Relaxed structures: MgZn3O4

Biaxial strain was applied to MgZn3O4 in the (0001) plane. Positive strain is tensile. The atoms and the rest of the lattice relaxed, so that the only stress is the imposed one.

MgZn3O4 (P3m1), relaxed in PBE (VASP):
{"group": "P3m1", "cell": {"a": 3.293, "c": 10.52}, "sites": [["Mg", "1b", "1/3", "2/3", 0.0028], ["O", "1b", "1/3", "2/3", 0.3082], ["O", "1b", "1/3", "2/3", 0.8127], ["O", "1c", "2/3", "1/3", 0.0571], ["O", "1c", "2/3", "1/3", 0.5596], ["Zn", "1b", "1/3", "2/3", 0.4999], ["Zn", "1c", "2/3", "1/3", 0.248], ["Zn", "1c", "2/3", "1/3", 0.7511]]}

MgZn3O4 (P3m1), relaxed in r2SCAN+D3(BJ)-ATM (our DFT code):
{"group": "P3m1", "cell": {"a": 3.24, "c": 10.317}, "sites": [["Mg", "1b", "1/3", "2/3", 0.0027], ["O", "1b", "1/3", "2/3", 0.3083], ["O", "1b", "1/3", "2/3", 0.8114], ["O", "1c", "2/3", "1/3", 0.0578], ["O", "1c", "2/3", "1/3", 0.5591], ["Zn", "1b", "1/3", "2/3", 0.5002], ["Zn", "1c", "2/3", "1/3", 0.2492], ["Zn", "1c", "2/3", "1/3", 0.7507]]}

MgZn3O4 (P3m1), -2.4% biaxial strain in the (0001) plane, relaxed in PBE (VASP):
{"group": "P3m1", "cell": {"a": 3.213, "c": 10.753}, "sites": [["Mg", "1b", "1/3", "2/3", 0.0003], ["O", "1b", "1/3", "2/3", 0.3111], ["O", "1b", "1/3", "2/3", 0.8156], ["O", "1c", "2/3", "1/3", 0.0595], ["O", "1c", "2/3", "1/3", 0.5626], ["Zn", "1b", "1/3", "2/3", 0.497], ["Zn", "1c", "2/3", "1/3", 0.245], ["Zn", "1c", "2/3", "1/3", 0.7483]]}

MgZn3O4 (P3m1), -1.2% biaxial strain in the (0001) plane, relaxed in PBE (VASP):
{"group": "P3m1", "cell": {"a": 3.253, "c": 10.64}, "sites": [["Mg", "1b", "1/3", "2/3", 0.0015], ["O", "1b", "1/3", "2/3", 0.3097], ["O", "1b", "1/3", "2/3", 0.8142], ["O", "1c", "2/3", "1/3", 0.0584], ["O", "1c", "2/3", "1/3", 0.5611], ["Zn", "1b", "1/3", "2/3", 0.4984], ["Zn", "1c", "2/3", "1/3", 0.2465], ["Zn", "1c", "2/3", "1/3", 0.7497]]}

MgZn3O4 (P3m1), +1.2% biaxial strain in the (0001) plane, relaxed in PBE (VASP):
{"group": "P3m1", "cell": {"a": 3.332, "c": 10.396}, "sites": [["Mg", "1b", "1/3", "2/3", 0.0041], ["O", "1b", "1/3", "2/3", 0.3066], ["O", "1b", "1/3", "2/3", 0.8112], ["O", "1c", "2/3", "1/3", 0.0559], ["O", "1c", "2/3", "1/3", 0.5581], ["Zn", "1b", "1/3", "2/3", 0.5013], ["Zn", "1c", "2/3", "1/3", 0.2495], ["Zn", "1c", "2/3", "1/3", 0.7525]]}

MgZn3O4 (P3m1), +2.4% biaxial strain in the (0001) plane, relaxed in PBE (VASP):
{"group": "P3m1", "cell": {"a": 3.371, "c": 10.262}, "sites": [["Mg", "1b", "1/3", "2/3", 0.0056], ["O", "1b", "1/3", "2/3", 0.3049], ["O", "1b", "1/3", "2/3", 0.8097], ["O", "1c", "2/3", "1/3", 0.0546], ["O", "1c", "2/3", "1/3", 0.5565], ["Zn", "1b", "1/3", "2/3", 0.5028], ["Zn", "1c", "2/3", "1/3", 0.2512], ["Zn", "1c", "2/3", "1/3", 0.7541]]}

MgZn3O4 (P3m1), +2.4% biaxial strain in the (0001) plane, relaxed in r2SCAN+D3(BJ)-ATM (our DFT code):
{"group": "P3m1", "cell": {"a": 3.318, "c": 10.022}, "sites": [["Mg", "1b", "1/3", "2/3", 0.0062], ["O", "1b", "1/3", "2/3", 0.3044], ["O", "1b", "1/3", "2/3", 0.8078], ["O", "1c", "2/3", "1/3", 0.0548], ["O", "1c", "2/3", "1/3", 0.5552], ["Zn", "1b", "1/3", "2/3", 0.5037], ["Zn", "1c", "2/3", "1/3", 0.253], ["Zn", "1c", "2/3", "1/3", 0.7542]]}

MgZn3O4 (P3m1), +2.4% biaxial strain in the (0001) plane, other dimensions held, relaxed in PBE (VASP):
{"group": "P3m1", "cell": {"a": 3.371, "c": 10.519}, "sites": [["Mg", "1b", "1/3", "2/3", 0.004], ["O", "1b", "1/3", "2/3", 0.3068], ["O", "1b", "1/3", "2/3", 0.8112], ["O", "1c", "2/3", "1/3", 0.0564], ["O", "1c", "2/3", "1/3", 0.5582], ["Zn", "1b", "1/3", "2/3", 0.5011], ["Zn", "1c", "2/3", "1/3", 0.2495], ["Zn", "1c", "2/3", "1/3", 0.7522]]}
